Computed properties of MnFeGe2 (P4/mmm)

This crystal was built from MnFeSi2 (P4/mmm) by replacing Si by Ge.

How was it computed?
VASP relaxed the cell in PBEsol, with PBE PAW potentials (Mn_pv, Fe, Ge_d), a 500 eV cutoff, Gaussian smearing of 0.1 eV. A copy was also relaxed with the machine-learned potential PET-OMat-S.

Computing times, on virtual CPUs of a shared Intel Xeon server
Method | k-points | One run
PBEsol (VASP) | 9×9×13 | not given
OFR2 (VASP) | 9×9×13 | not given
RPA@PBEsol (VASP) | n/a | not given
PET-OMat-S | n/a | under 1 s on 1 CPU
PBEsol+DMFT (w2dynamics) | 18×14×14 | 11 min on 8 CPUs
One run is the wall time to compute the 4-atom cell from scratch, at fixed geometry with those k-points, plus any analysis of its bands, orbitals and charges, which differs between methods. The RPA's time for a cell covers about twenty starts of its program, on the primitive cell and several k-meshes, which count as one run. DMFT's k-points and times are for primitive cells, which can have fewer atoms, and one run covers its bands and all the iterations of its loop.

The formation energy's elemental references include antiferromagnetic fcc Mn. The Fermi velocity is from interpolated bands, which at times puts it 10 to 20% too low. The density of states is a broadened average over interpolated bands, and can be 20% or more from the value at the Fermi level itself. Bulk MnFeGe2 was computed with parallel spins. At its relaxed geometry under PBEsol, the lower of two antiparallel starts ends about 20 meV per magnetic atom higher, and no other order was tried.

What does the calculation predict?
Formation energy (eV/atom): PBEsol gives −0.069, PET-OMat-S gives 0.028
Spin moment per atom (μB): PBEsol gives 0.17
Volume per atom (Å³): PBEsol gives 11.85, PET-OMat-S gives 12.33
Bulk modulus (GPa): PBEsol gives 189, PET-OMat-S gives 177
Density of states at E_F (states/eV per atom): PBEsol gives 0.78
Shear modulus (GPa): PBEsol gives 51, PET-OMat-S gives 50
Debye temperature from elasticity (K): PBEsol gives 353, PET-OMat-S gives 349
Mean Fermi velocity (10⁵ m/s): PBEsol gives 3.0

It has no band gap in PBEsol, and the states at the Fermi level are mainly Mn d and Fe d. r2SCAN in the program VASP has no result, as it relaxes the crystal to another structure. Dynamical mean-field theory (PBEsol+DMFT in w2dynamics; U = 6.6 eV and J = 0.82 eV on Fe d; U = 6 eV and J = 0.76 eV on Mn d) describes the paramagnet at 600 K. Such results depend on U and J. The paramagnet is a Fermi liquid. It has a mass enhancement of 1.6 and no large unscreened d moment.

What is known of its stability?
At 0 K, PET-OMat-S finds no imaginary vibration in a supercell of 64 atoms. The RPA's numerical error is about 5 meV per atom in a crystal with a clear gap and 15 in one without (40 in a magnetic metal), or at times three times that, so it doesn't resolve smaller differences. Its formation energies count from magnetic elements whose own energies can be 0.1 to 0.2 eV per atom off. In RPA@PBEsol (VASP), at the PBEsol geometry and so with some strain energy, this crystal's formation energy from the elements is 0.086 eV/atom.

Where are the atoms?
The crystal is tetragonal (P4/mmm). Its primitive cell in extended XYZ format, in Å:
4
Lattice="4.0731 0 0 0 4.0731 0 0 0 2.857" pbc="T T T"
Ge 0 2.037 1.428
Ge 2.037 0 1.428
Mn 0 0 0
Fe 2.037 2.037 0